Relaxed structures: CaPd2

In CaPd2, every Ca atom was replaced by Sr or Cd. Each began in the structure of CaPd2, and the atoms and the lattice relaxed within its symmetry.

CaPd2 (Fd-3m), relaxed in AM05 (SIESTA):
{"group": "Fd-3m", "origin": 2, "cell": {"a": 7.594}, "sites": [["Ca", "8b", 0.125, 0.125, 0.625], ["Pd", "16c", 0, 0, 0]]}

SrPd2 (Fd-3m), relaxed in AM05 (SIESTA):
{"group": "Fd-3m", "origin": 2, "cell": {"a": 7.761}, "sites": [["Pd", "16c", 0, 0, 0], ["Sr", "8b", 0.125, 0.125, 0.625]]}

SrPd2 (Fd-3m), held on the lattice of CaPd2, relaxed in r2SCAN (VASP):
{"group": "Fd-3m", "origin": 2, "cell": {"a": 7.68}, "sites": [["Pd", "16c", 0, 0, 0], ["Sr", "8b", 0.125, 0.125, 0.625]]}
